BaMg2Zn2Ge2 (R-3m)

The starting structure is a calculated one from the Alexandria database (agm004546304).

Our DFT code relaxed the cell in r2SCAN, with our DFT code's soft PAW datasets, plane waves to 500 eV, Gaussian smearing of 0.1 eV. A copy was also relaxed with PBEsol (our DFT code) and the machine-learned potential PET-OMat-S.

Computing times, on virtual CPUs of a shared Intel Xeon server
Method | k-points | One run
r2SCAN (our DFT code) | 9×9×9 | 3.1 min on 1 CPU
r2SCAN (GPAW) | 9×9×9 | not given
PBEsol (our DFT code) | 9×9×9 | 97 s on 1 CPU
PET-OMat-S | n/a | under 1 s on 1 CPU
One run is the wall time to compute the 7-atom cell from scratch, at fixed geometry with those k-points, plus any analysis of its bands, orbitals and charges, which differs between methods.

The density of states is a broadened average over interpolated bands, and can be 20% or more from the value at the Fermi level itself.

{"space_group": "R-3m (No. 166, hexagonal axes)", "abc_angstrom": [4.482, 4.482, 26.309], "angles": [90, 90, 120], "sites": [["Mg", "6c", 0, 0, 0.1403], ["Zn", "6c", 0, 0, 0.448], ["Ge", "6c", 0, 0, 0.2485], ["Ba", "3a", 0, 0, 0]]}

At 0 K, PBEsol finds no imaginary vibration at the zone centre, though PET-OMat-S finds a vibration that is very soft or unstable.

Formation energy (eV/atom): r2SCAN gives −0.330, PBEsol gives −0.307, PET-OMat-S gives −0.296
Volume per atom (Å³): r2SCAN gives 21.80, PBEsol gives 21.29, PET-OMat-S gives 22.43
Bulk modulus (GPa): PBEsol gives 48, PET-OMat-S gives 40
Density of states at E_F (states/eV per atom): r2SCAN gives 0.22, PBEsol gives 0.27
Highest phonon at Γ (cm⁻¹): PBEsol gives 285, PET-OMat-S gives 261

It has no band gap in r2SCAN.